Relaxed structures: TiSe2

The crystal structure of TiSe2 was changed from R-3m to Pnma, octahedral (1T) or trigonal prismatic (2H). The composition was held, and the atoms and the lattice relaxed within each structure's symmetry.

TiSe2 (R-3m), relaxed in rev-vdW-DF2 (Quantum ESPRESSO):
{"group": "R-3m", "cell": {"a": 3.518, "c": 36.935}, "sites": [["Se", "6c", 0, 0, 0.2096], ["Se", "6c", 0, 0, 0.3732], ["Ti", "6c", 0, 0, 0.0818]]}

TiSe2 (Pnma), relaxed in r2SCAN+rVV10 (VASP):
{"group": "Pnma", "cell": {"a": 11.579, "b": 3.562, "c": 6.501}, "sites": [["Se", "4c", 0.0053, 0.75, 0.2428], ["Se", "4c", 0.2461, 0.25, 0.4146], ["Ti", "4c", 0.1274, 0.25, 0.0625]]}

TiSe2 (Pnma), relaxed in rev-vdW-DF2 (Quantum ESPRESSO):
{"group": "Pnma", "cell": {"a": 11.49, "b": 3.531, "c": 6.522}, "sites": [["Se", "4c", 0.0012, 0.75, 0.2464], ["Se", "4c", 0.2442, 0.25, 0.4186], ["Ti", "4c", 0.1262, 0.25, 0.0676]]}

TiSe2 (P-3m1), relaxed in r2SCAN+rVV10 (VASP):
{"group": "P-3m1", "cell": {"a": 3.546, "c": 6.081}, "sites": [["Se", "2d", "1/3", "2/3", 0.2505], ["Ti", "1a", 0, 0, 0]]}

TiSe2 (P63/mmc), relaxed in r2SCAN+rVV10 (VASP):
{"group": "P6_3/mmc", "cell": {"a": 3.494, "c": 12.663}, "sites": [["Se", "4f", "1/3", "2/3", 0.6239], ["Ti", "2c", "1/3", "2/3", 0.25]]}
